Crystal record: HfZrSO (P-6m2)

This crystal was built from Zr2SO (P-6m2; itself made from TiS by substitution) by making a 2 + 2 superlattice of Zr and Hf (0001) planes.

How was it computed?
Structure relaxed by PBEsol in the program Quantum ESPRESSO. Relaxed separately: r2SCAN (VASP) and optB88-vdW (VASP).

Computing times, on virtual CPUs of a shared server
Method | k-points | One run
PBEsol (Quantum ESPRESSO) | 13×13×3 | 1.9 min on 8 CPUs
optB88-vdW (VASP) | 13×13×3 | not given
r2SCAN (VASP) | 13×13×3 | not given
One run is the wall time to compute the 8-atom cell from scratch, at fixed geometry with those k-points, plus any analysis of its bands, orbitals and charges, which differs between methods.

The density of states is a broadened average over interpolated bands, and can be 20% or more from the value at the Fermi level itself. The formation energy's elemental references include the S8 molecule.

Where are the atoms?
The crystal is hexagonal, P-6m2 (No. 187), with a = 3.180 Å, c = 13.081 Å. Its sites are O 2i (2/3, 1/3, 0.2530); S 1e (2/3, 1/3, 0), 1f (2/3, 1/3, 1/2); Hf 2g (0, 0, 0.3672); Zr 2g (0, 0, 0.1347).

What does the calculation predict?
Formation energy (eV/atom): PBEsol gives −1.986, r2SCAN gives −2.060, optB88-vdW gives −2.076
Volume per atom (Å³): PBEsol gives 14.32, r2SCAN gives 14.66, optB88-vdW gives 14.83
Density of states within 0.4 eV of E_F (states/eV per atom): PBEsol gives 0.15, r2SCAN gives 0.11, optB88-vdW gives 0.15

It has no band gap in PBEsol, and the states at the Fermi level are mainly Zr d and Hf d.